Relaxed structures: MgZnO2

Hydrostatic pressure was applied to MgZnO2. The atoms and the lattice relaxed at each pressure.

MgZnO2 (P3m1), at 4 GPa, relaxed in PBEsol (VASP):
{"group": "P3m1", "cell": {"a": 3.242, "c": 5.064}, "sites": [["Mg", "1a", 0, 0, 0.9925], ["O", "1a", 0, 0, 0.3815], ["O", "1b", "1/3", "2/3", 0.8874], ["Zn", "1b", "1/3", "2/3", 0.4992]]}

MgZnO2 (P3m1), at 8 GPa, relaxed in PBEsol (VASP):
{"group": "P3m1", "cell": {"a": 3.223, "c": 4.992}, "sites": [["Mg", "1a", 0, 0, 0.9911], ["O", "1a", 0, 0, 0.3826], ["O", "1b", "1/3", "2/3", 0.8892], ["Zn", "1b", "1/3", "2/3", 0.4976]]}

MgZnO2 (started in P3m1), at 16 GPa, relaxed in PBEsol (VASP):
{"group": "P-6m2", "cell": {"a": 3.372, "c": 4.15}, "sites": [["Mg", "1f", "2/3", "1/3", 0.5], ["O", "1b", 0, 0, 0.5], ["O", "1e", "2/3", "1/3", 0], ["Zn", "1a", 0, 0, 0]]}
